Relaxed structures: PtNi2

Films of PtNi2 with (100) faces were cut to different thicknesses. Each has the bulk's composition, and bare surfaces. The in-plane lattice was held at the bulk's, and all atoms relaxed.

PtNi2 (I4/mmm), spin-polarized, relaxed in LDA (VASP):
{"group": "I4/mmm", "cell": {"a": 2.634, "c": 10.188}, "sites": [["Ni", "4e", 0, 0, 0.3245], ["Pt", "2a", 0, 0, 0]]}

The (100) surface of PtNi2 (I4/mmm), 4.0 Å film, spin-polarized, relaxed in LDA (VASP) (doubtful: the cell's symmetry or starting geometry may have kept it from a lower structure):
9
Lattice="10.1878 0 0 0 2.6344 0 0 0 15.6347" pbc="T T F"
Pt 5.094 1.317 6.371
Ni 1.891 1.317 6.693
Ni 8.297 1.317 6.693
Pt 0 0 7.817
Ni 3.52 0 7.817
Ni 6.668 0 7.817
Ni 1.891 1.317 8.941
Ni 8.297 1.317 8.941
Pt 5.094 1.317 9.264

The (100) surface of PtNi2 (I4/mmm), 5.3 Å film, spin-polarized, relaxed in LDA (VASP):
12
Lattice="10.1878 0 0 0 2.6344 0 0 0 16.9521" pbc="T T F"
Ni 2.172 1.317 6.64
Pt 5.094 1.317 6.648
Ni 8.016 1.317 6.64
Pt 0 0 7.144
Ni 3.549 0 8.095
Ni 6.638 0 8.095
Ni 1.544 1.317 8.857
Ni 8.643 1.317 8.857
Pt 5.094 1.317 9.808
Pt 0 0 10.305
Ni 2.922 0 10.313
Ni 7.265 0 10.313

The (100) surface of PtNi2 (I4/mmm), 6.6 Å film, spin-polarized, relaxed in LDA (VASP) (doubtful: the cell's symmetry or starting geometry may have kept it from a lower structure):
15
Lattice="10.1878 0 0 0 2.6344 0 0 0 18.2695" pbc="T T F"
Pt 5.094 1.317 6.55
Ni 1.857 1.317 6.688
Ni 8.331 1.317 6.688
Pt 0 0 7.659
Ni 3.33 0 7.869
Ni 6.858 0 7.869
Ni 1.705 1.317 9.135
Pt 5.094 1.317 9.135
Ni 8.483 1.317 9.135
Ni 3.33 0 10.401
Ni 6.858 0 10.401
Pt 0 0 10.611
Ni 1.857 1.317 11.582
Ni 8.331 1.317 11.582
Pt 5.094 1.317 11.719
